Y4SO5 (P21212)

This crystal was built from In2O3 (Pbcn) by replacing In by Y, then replacing 16.7% of the O by S in an ordered pattern.

We optimised the atoms and lattice with plane-wave PBEsol in our DFT code, keeping the symmetry. We then ran LDA (VASP) on the result. For comparison we relaxed it with the machine-learned potential MACE-MPA-0.

Computing times, on virtual CPUs of a shared Intel Xeon (Granite Rapids) server
Method | k-points | One run
PBEsol (our DFT code) | 3×4×4 | 3.4 min on 1 CPU
LDA (VASP) | 3×4×4 | not given
MACE-MPA-0 | n/a | under 1 s on 1 CPU
One run is the wall time to compute the 20-atom cell from scratch, at fixed geometry with those k-points, plus any analysis of its bands, orbitals and charges, which differs between methods.

A machine-learned potential finds that this structure, once disturbed, distorts and gains at least 24 meV per atom. The formation energy's elemental references include the S8 molecule.

The crystal is orthorhombic (P21212). Its primitive cell in extended XYZ format, in Å:
20
Lattice="7.9542 0 0 0 5.928 0 0 0 6.5051" pbc="T T T"
O 6.668 2.385 3.719
O 5.263 0.579 0.467
O 2.691 0.579 2.786
O 1.286 2.385 6.038
O 1.046 3.604 2.631
O 2.931 5.288 5.884
O 5.024 5.288 3.874
O 6.908 3.604 0.622
O 0 0.273 1.626
O 3.977 2.691 4.879
S 0 5.436 4.879
S 3.977 3.456 1.626
Y 0.753 1.533 3.248
Y 3.224 1.431 6.501
Y 4.73 1.431 3.257
Y 7.202 1.533 0.004
Y 6.731 4.338 2.704
Y 5.201 4.554 5.957
Y 2.754 4.554 3.801
Y 1.224 4.338 0.548

At 0 K, PBEsol finds it unstable, with imaginary vibration at the zone centre (down to 34i cm⁻¹).

Property | Method and value
Band gap (eV) | PBEsol gives 2.97, LDA gives 2.89
Formation energy (eV/atom) | PBEsol gives −3.285, MACE-MPA-0 gives −3.299
Volume per atom (Å³) | PBEsol gives 15.34, MACE-MPA-0 gives 16.18
Harmonic-mean electron mass (m_e) | LDA gives 0.744

In PBEsol the gap is indirect; the valence edge is mainly O p and S p; the conduction edge is mainly Y d.